Relaxed structures: Ga7N2P5

A uniaxial stress strained Ga7N2P5 along [001]. Positive strain is tensile. The atoms and the rest of the lattice relaxed, so that the only stress is the imposed one.

Ga7N2P5 (I-4m2), relaxed in PBEsol (VASP):
{"group": "I-4m2", "cell": {"a": 3.674, "c": 35.821}, "sites": [["Ga", "2a", 0, 0, 0], ["Ga", "4e", 0, 0, 0.1323], ["Ga", "4e", 0, 0, 0.2894], ["Ga", "4e", 0, 0, 0.4217], ["N", "4f", 0, 0.5, 0.1053], ["P", "2c", 0, 0.5, 0.25], ["P", "4f", 0, 0.5, 0.5391], ["P", "4f", 0, 0.5, 0.6715]]}

Ga7N2P5 (I-4m2), +0.75% uniaxial strain along [001], relaxed in r2SCAN (VASP):
{"group": "I-4m2", "cell": {"a": 3.674, "c": 36.196}, "sites": [["Ga", "2b", 0, 0, 0.5], ["Ga", "4e", 0, 0, 0.0781], ["Ga", "4e", 0, 0, 0.2107], ["Ga", "4e", 0, 0, 0.3673], ["N", "4f", 0, 0.5, 0.6054], ["P", "2d", 0, 0.5, 0.75], ["P", "4f", 0, 0.5, 0.039], ["P", "4f", 0, 0.5, 0.1718]]}

Ga7N2P5 (I-4m2), +0.75% uniaxial strain along [001], relaxed in PBEsol (VASP):
{"group": "I-4m2", "cell": {"a": 3.665, "c": 36.089}, "sites": [["Ga", "2a", 0, 0, 0], ["Ga", "4e", 0, 0, 0.1324], ["Ga", "4e", 0, 0, 0.2893], ["Ga", "4e", 0, 0, 0.4218], ["N", "4f", 0, 0.5, 0.1053], ["P", "2c", 0, 0.5, 0.25], ["P", "4f", 0, 0.5, 0.539], ["P", "4f", 0, 0.5, 0.6716]]}

Ga7N2P5 (I-4m2), +1.5% uniaxial strain along [001], relaxed in r2SCAN (VASP):
{"group": "I-4m2", "cell": {"a": 3.666, "c": 36.465}, "sites": [["Ga", "2a", 0, 0, 0], ["Ga", "4e", 0, 0, 0.1328], ["Ga", "4e", 0, 0, 0.2892], ["Ga", "4e", 0, 0, 0.4219], ["N", "4f", 0, 0.5, 0.1055], ["P", "2c", 0, 0.5, 0.25], ["P", "4f", 0, 0.5, 0.539], ["P", "4f", 0, 0.5, 0.6719]]}

Ga7N2P5 (I-4m2), +1.5% uniaxial strain along [001], relaxed in PBEsol (VASP):
{"group": "I-4m2", "cell": {"a": 3.657, "c": 36.358}, "sites": [["Ga", "2a", 0, 0, 0], ["Ga", "4e", 0, 0, 0.1325], ["Ga", "4e", 0, 0, 0.2893], ["Ga", "4e", 0, 0, 0.4218], ["N", "4f", 0, 0.5, 0.1054], ["P", "2c", 0, 0.5, 0.25], ["P", "4f", 0, 0.5, 0.539], ["P", "4f", 0, 0.5, 0.6717]]}

Ga7N2P5 (I-4m2), +2.25% uniaxial strain along [001], relaxed in r2SCAN (VASP):
{"group": "I-4m2", "cell": {"a": 3.658, "c": 36.734}, "sites": [["Ga", "2a", 0, 0, 0], ["Ga", "4e", 0, 0, 0.1329], ["Ga", "4e", 0, 0, 0.2892], ["Ga", "4e", 0, 0, 0.4221], ["N", "4f", 0, 0.5, 0.1054], ["P", "2c", 0, 0.5, 0.25], ["P", "4f", 0, 0.5, 0.5389], ["P", "4f", 0, 0.5, 0.6719]]}

Ga7N2P5 (I-4m2), +2.25% uniaxial strain along [001], relaxed in PBEsol (VASP):
{"group": "I-4m2", "cell": {"a": 3.649, "c": 36.627}, "sites": [["Ga", "2b", 0, 0, 0.5], ["Ga", "4e", 0, 0, 0.0781], ["Ga", "4e", 0, 0, 0.2108], ["Ga", "4e", 0, 0, 0.3673], ["N", "4f", 0, 0.5, 0.6054], ["P", "2d", 0, 0.5, 0.75], ["P", "4f", 0, 0.5, 0.0389], ["P", "4f", 0, 0.5, 0.1718]]}

Ga7N2P5 (I-4m2), +2.25% uniaxial strain along [001], other dimensions held, relaxed in r2SCAN (VASP):
{"group": "I-4m2", "cell": {"a": 3.682, "c": 36.734}, "sites": [["Ga", "2a", 0, 0, 0], ["Ga", "4e", 0, 0, 0.1329], ["Ga", "4e", 0, 0, 0.2892], ["Ga", "4e", 0, 0, 0.4221], ["N", "4f", 0, 0.5, 0.1054], ["P", "2c", 0, 0.5, 0.25], ["P", "4f", 0, 0.5, 0.5389], ["P", "4f", 0, 0.5, 0.6719]]}

Ga7N2P5 (I-4m2), +2.25% uniaxial strain along [001], other dimensions held, relaxed in PBEsol (VASP):
{"group": "I-4m2", "cell": {"a": 3.674, "c": 36.627}, "sites": [["Ga", "2a", 0, 0, 0], ["Ga", "4e", 0, 0, 0.1327], ["Ga", "4e", 0, 0, 0.2893], ["Ga", "4e", 0, 0, 0.4219], ["N", "4f", 0, 0.5, 0.1054], ["P", "2c", 0, 0.5, 0.25], ["P", "4f", 0, 0.5, 0.539], ["P", "4f", 0, 0.5, 0.6718]]}
